Ba2AuP (R3m)

The starting structure is a calculated one from the Alexandria database (agm005119232).

Structure relaxed by r2SCAN in the program VASP. Also run on that structure: the hybrid HSE06 (VASP).

Computing times, on virtual CPUs of a shared Intel Xeon server
Method | k-points | One run
r2SCAN (VASP) | 7×7×7 | not given
rSCAN (GPAW) | 7×7×7 | 8.2 min on 2 CPUs
TASK (GPAW) | 7×7×7 | 5.2 min on 2 CPUs
PBE0 (Quantum ESPRESSO) | 4×4×4 | not given
HSE06 (VASP) | 4×4×4 | not given
One run is the wall time to compute the 4-atom cell from scratch, at fixed geometry with those k-points, plus any analysis of its bands, orbitals and charges, which differs between methods.

The formation energy's elemental references include orthorhombic P. A mobility here is the drift mobility that phonons alone allow, with no impurities, defects or alloy disorder; a Hall mobility can be 0.6 to 2 times that. It is from the Boltzmann equation at the r2SCAN geometry, with bands fitted to a separate HSE06 run and spin–orbit coupling added. The phonons and couplings are PBEsol's, as the program for them takes no meta-GGA. The phonons are adjusted to match the speeds of sound and zone-centre vibrations of r2SCAN (VASP), and PBEsol's permittivity is lowered by a rule tuned to measured ones. In tests with r2SCAN the mobility was 0.7 to 1.2 times the highest measured one for the purest crystals (Si, Ge, GaAs and InP). Across 33 crystals this ratio was typically 1.3, as it was with PBEsol, and between 0.8 and 5 in four cases out of five. A change of under about 10% can be numerical.

data_Ba2AuP
_symmetry_space_group_name_H-M 'R3m'
_symmetry_Int_Tables_number 160
_cell_length_a 4.628
_cell_length_b 4.628
_cell_length_c 23.789
_cell_angle_alpha 90
_cell_angle_beta 90
_cell_angle_gamma 120
loop_
_atom_site_label
_atom_site_fract_x
_atom_site_fract_y
_atom_site_fract_z
P1 0 0 0.5948
Ba1 0 0 0.0008
Ba2 0 0 0.19
Au1 0 0 0.4295

At 0 K, r2SCAN finds no imaginary vibration at the zone centre.

Method | Band gap (eV) | Formation energy (eV/atom) | Volume per atom (Å³) | Electron mobility at 300 K (mean over directions), in cm²/(V s)
r2SCAN | 0.96 | −1.034 | 36.78 | 90
HSE06 | 1.28 | n/a | n/a | n/a

In r2SCAN the gap is indirect; the valence edge is mainly P p. PBE0 typically makes a semiconductor's gap 0.5 eV too wide. The hybrid PBE0 in the program Quantum ESPRESSO disagrees on the band gap, giving 1.92 eV. TASK in the program GPAW disagrees on the band gap, giving 1.65 eV.